Relaxed structures: ZrV2

In ZrV2, one V atom in 24 (site 2 of 2) was replaced by Ti or Mo. All runs used one cell of 36 atoms, in which the atoms and the lattice relaxed.

ZrV2 (P63/mmc), relaxed in r2SCAN:
{"group": "P6_3/mmc", "cell": {"a": 5.254, "c": 8.237}, "sites": [["V", "2a", 0, 0, 0], ["V", "6h", 0.1691, 0.3382, 0.25], ["Zr", "4f", "1/3", "2/3", 0.5632]]}

ZrV2 (P63/mmc), relaxed in PBEsol:
{"group": "P6_3/mmc", "cell": {"a": 5.155, "c": 8.291}, "sites": [["V", "2a", 0, 0, 0], ["V", "6h", 0.1692, 0.3384, 0.75], ["Zr", "4f", "1/3", "2/3", 0.0637]]}

ZrV2 (P63/mmc), relaxed in r2SCAN+D3(BJ):
{"group": "P6_3/mmc", "cell": {"a": 5.218, "c": 8.181}, "sites": [["V", "2a", 0, 0, 0], ["V", "6h", 0.1694, 0.3387, 0.75], ["Zr", "4f", "1/3", "2/3", 0.0634]]}

ZrV2 (P63/mmc), relaxed in HSE06 (doubtful: it relaxed to a cell whose proportions differ from the given one's by over 8%):
{"group": "P6_3/mmc", "cell": {"a": 5.412, "c": 7.688}, "sites": [["V", "2a", 0, 0, 0], ["V", "6h", 0.1738, 0.3476, 0.75], ["Zr", "4f", "1/3", "2/3", 0.0633]]}

Ti substituting for V (site 2 of 2) in ZrV2 (P63/mmc), 1 in 24, relaxed in r2SCAN:
{"group": "Amm2", "cell": {"a": 8.191, "b": 15.442, "c": 9.413}, "sites": [["Ti", "2b", 0.5, 0, 0.5014], ["V", "2a", 0, 0, 0.1626], ["V", "4c", 0.2467, 0, 0.3271], ["V", "4d", 0, 0.0835, 0.9176], ["V", "4d", 0, 0.0835, 0.4177], ["V", "4d", 0, 0.168, 0.6634], ["V", "4d", 0, 0.2472, 0.4185], ["V", "4e", 0.5, 0.0816, 0.755], ["V", "4e", 0.5, 0.0856, 0.2422], ["V", "4e", 0.5, 0.1658, 0.005], ["V", "4e", 0.5, 0.2487, 0.7509], ["V", "8f", 0.2487, 0.1666, 0.8343], ["Zr", "4c", 0.1841, 0, 0.6694], ["Zr", "4c", 0.3111, 0, 0.9989], ["Zr", "8f", 0.1866, 0.1671, 0.1676], ["Zr", "8f", 0.3117, 0.168, 0.4992]]}

Ti substituting for V (site 2 of 2) in ZrV2 (P63/mmc), 1 in 24, relaxed in PBEsol:
{"group": "Amm2", "cell": {"a": 8.272, "b": 15.402, "c": 9.038}, "sites": [["Ti", "2b", 0.5, 0, 0.5037], ["V", "2a", 0, 0, 0.1624], ["V", "4c", 0.2475, 0, 0.3289], ["V", "4d", 0, 0.0826, 0.9176], ["V", "4d", 0, 0.0841, 0.4168], ["V", "4d", 0, 0.1669, 0.6632], ["V", "4d", 0, 0.2477, 0.4176], ["V", "4e", 0.5, 0.0829, 0.756], ["V", "4e", 0.5, 0.0856, 0.2435], ["V", "4e", 0.5, 0.167, 0.0045], ["V", "4e", 0.5, 0.2493, 0.2503], ["V", "8f", 0.2489, 0.1668, 0.8339], ["Zr", "4c", 0.184, 0, 0.6688], ["Zr", "4c", 0.3124, 0, 0], ["Zr", "8f", 0.1858, 0.167, 0.1663], ["Zr", "8f", 0.3124, 0.1675, 0.4998]]}

Ti substituting for V (site 2 of 2) in ZrV2 (P63/mmc), 1 in 24, relaxed in r2SCAN+D3(BJ):
{"group": "Amm2", "cell": {"a": 8.144, "b": 15.354, "c": 9.322}, "sites": [["Ti", "2b", 0.5, 0, 0.5018], ["V", "2a", 0, 0, 0.1618], ["V", "4c", 0.2473, 0, 0.3273], ["V", "4d", 0, 0.0836, 0.9174], ["V", "4d", 0, 0.0837, 0.4167], ["V", "4d", 0, 0.1681, 0.6631], ["V", "4d", 0, 0.2466, 0.4186], ["V", "4e", 0.5, 0.0812, 0.7551], ["V", "4e", 0.5, 0.0859, 0.2423], ["V", "4e", 0.5, 0.1658, 0.0056], ["V", "4e", 0.5, 0.2486, 0.7514], ["V", "8f", 0.2487, 0.1666, 0.8345], ["Zr", "4c", 0.1838, 0, 0.6689], ["Zr", "4c", 0.3111, 0, 0.999], ["Zr", "8f", 0.1866, 0.1672, 0.1675], ["Zr", "8f", 0.3121, 0.1679, 0.4994]]}

Ti substituting for V (site 2 of 2) in ZrV2 (P63/mmc), 1 in 24, relaxed in HSE06:
{"group": "Amm2", "cell": {"a": 7.665, "b": 16.276, "c": 9.465}, "sites": [["Ti", "2a", 0, 0, 0.1604], ["V", "2b", 0.5, 0, 0.5125], ["V", "4c", 0.2581, 0, 0.3396], ["V", "4d", 0, 0.0799, 0.9112], ["V", "4d", 0, 0.0883, 0.4213], ["V", "4d", 0, 0.1663, 0.6571], ["V", "4d", 0, 0.2471, 0.4173], ["V", "4e", 0.5, 0.0809, 0.7504], ["V", "4e", 0.5, 0.0863, 0.2477], ["V", "4e", 0.5, 0.1669, 0.0083], ["V", "4e", 0.5, 0.2466, 0.2487], ["V", "8f", 0.2505, 0.167, 0.8329], ["Zr", "4c", 0.1876, 0, 0.6643], ["Zr", "4c", 0.3159, 0, 0.9974], ["Zr", "8f", 0.1873, 0.1681, 0.1666], ["Zr", "8f", 0.3139, 0.1669, 0.5006]]}

Mo substituting for V (site 2 of 2) in ZrV2 (P63/mmc), 1 in 24, relaxed in r2SCAN:
{"group": "Amm2", "cell": {"a": 8.355, "b": 16.046, "c": 8.863}, "sites": [["Mo", "2a", 0, 0, 0.1653], ["V", "2b", 0.5, 0, 0.4947], ["V", "4c", 0.2518, 0, 0.3336], ["V", "4d", 0, 0.0849, 0.9135], ["V", "4d", 0, 0.0867, 0.4221], ["V", "4d", 0, 0.1652, 0.6645], ["V", "4d", 0, 0.2488, 0.4143], ["V", "4e", 0.5, 0.0794, 0.753], ["V", "4e", 0.5, 0.085, 0.246], ["V", "4e", 0.5, 0.1657, 0.0054], ["V", "4e", 0.5, 0.2486, 0.7509], ["V", "8f", 0.2518, 0.1661, 0.8338], ["Zr", "4c", 0.1871, 0, 0.6652], ["Zr", "4c", 0.3117, 0, 0.0017], ["Zr", "8f", 0.1873, 0.168, 0.1656], ["Zr", "8f", 0.3144, 0.1659, 0.5005]]}

Mo substituting for V (site 2 of 2) in ZrV2 (P63/mmc), 1 in 24, relaxed in PBEsol:
{"group": "Amm2", "cell": {"a": 8.335, "b": 15.574, "c": 8.867}, "sites": [["Mo", "2a", 0, 0, 0.164], ["V", "2b", 0.5, 0, 0.4989], ["V", "4c", 0.2526, 0, 0.3342], ["V", "4d", 0, 0.0846, 0.9155], ["V", "4d", 0, 0.086, 0.4217], ["V", "4d", 0, 0.166, 0.6647], ["V", "4d", 0, 0.2485, 0.417], ["V", "4e", 0.5, 0.0809, 0.7501], ["V", "4e", 0.5, 0.0848, 0.247], ["V", "4e", 0.5, 0.1664, 0.0034], ["V", "4e", 0.5, 0.2498, 0.7484], ["V", "8f", 0.2513, 0.1666, 0.8334], ["Zr", "4c", 0.1864, 0, 0.6665], ["Zr", "4c", 0.3132, 0, 0.0003], ["Zr", "8f", 0.1871, 0.1676, 0.1666], ["Zr", "8f", 0.3142, 0.1661, 0.4998]]}

Mo substituting for V (site 2 of 2) in ZrV2 (P63/mmc), 1 in 24, relaxed in r2SCAN+D3(BJ):
{"group": "Amm2", "cell": {"a": 8.292, "b": 15.884, "c": 8.838}, "sites": [["Mo", "2a", 0, 0, 0.1656], ["V", "2b", 0.5, 0, 0.4947], ["V", "4c", 0.2521, 0, 0.3336], ["V", "4d", 0, 0.0847, 0.9139], ["V", "4d", 0, 0.0867, 0.4225], ["V", "4d", 0, 0.1655, 0.6641], ["V", "4d", 0, 0.2488, 0.4155], ["V", "4e", 0.5, 0.0793, 0.7519], ["V", "4e", 0.5, 0.0852, 0.2452], ["V", "4e", 0.5, 0.1655, 0.0057], ["V", "4e", 0.5, 0.2484, 0.7506], ["V", "8f", 0.2517, 0.166, 0.8339], ["Zr", "4c", 0.187, 0, 0.6651], ["Zr", "4c", 0.3119, 0, 0.0011], ["Zr", "8f", 0.1872, 0.168, 0.1662], ["Zr", "8f", 0.3147, 0.1661, 0.5003]]}

Mo substituting for V (site 2 of 2) in ZrV2 (P63/mmc), 1 in 24, relaxed in HSE06:
{"group": "Amm2", "cell": {"a": 8.771, "b": 16.556, "c": 8.209}, "sites": [["Mo", "2a", 0, 0, 0.8556], ["V", "2b", 0.5, 0, 0.48], ["V", "4c", 0.2544, 0, 0.665], ["V", "4d", 0, 0.0784, 0.5993], ["V", "4d", 0, 0.0889, 0.1072], ["V", "4d", 0, 0.1678, 0.357], ["V", "4d", 0, 0.2443, 0.1047], ["V", "4e", 0.5, 0.0783, 0.7296], ["V", "4e", 0.5, 0.0888, 0.227], ["V", "4e", 0.5, 0.1668, 0.9782], ["V", "4e", 0.5, 0.2446, 0.2274], ["V", "8f", 0.2509, 0.1667, 0.1676], ["Zr", "4c", 0.1847, 0, 0.3377], ["Zr", "4c", 0.3139, 0, 0.998], ["Zr", "8f", 0.1844, 0.1666, 0.8366], ["Zr", "8f", 0.3144, 0.1666, 0.4964]]}
